Relaxed structures: ScGe2SbTe5

Biaxial strain was applied to ScGe2SbTe5 in the (0001) plane. Positive strain is tensile. Indices refer to the conventional cell of the ordered crystal (P3m1). The atoms and the rest of the lattice relaxed, so that the only stress is the imposed one.

ScGe2SbTe5 (P3m1), +2% biaxial strain in the (0001) plane, other dimensions held, relaxed in rev-vdW-DF2 (Quantum ESPRESSO):
{"group": "P3m1", "cell": {"a": 4.299, "c": 17.064}, "sites": [["Ge", "1b", "1/3", "2/3", 0.103], ["Ge", "1c", "2/3", "1/3", 0.8998], ["Sb", "1a", 0, 0, 0.3221], ["Sc", "1a", 0, 0, 0.6836], ["Te", "1a", 0, 0, 0.9929], ["Te", "1b", "1/3", "2/3", 0.4207], ["Te", "1b", "1/3", "2/3", 0.7876], ["Te", "1c", "2/3", "1/3", 0.1954], ["Te", "1c", "2/3", "1/3", 0.5948]]}
